Relaxed structures: Ce2O2Te

In Ce2O2Te, every Ce atom was replaced by Y, La or Dy. Each began in the structure of Ce2O2Te, and the atoms and the lattice relaxed within its symmetry.

Dy2O2Te (I4/mmm), held on the lattice of Ce2O2Te, spin-polarized, relaxed in PBE (VASP):
{"group": "I4/mmm", "cell": {"a": 4.046, "c": 12.88}, "sites": [["Dy", "4e", 0, 0, 0.3319], ["O", "4d", 0, 0.5, 0.25], ["Te", "2a", 0, 0, 0]]}
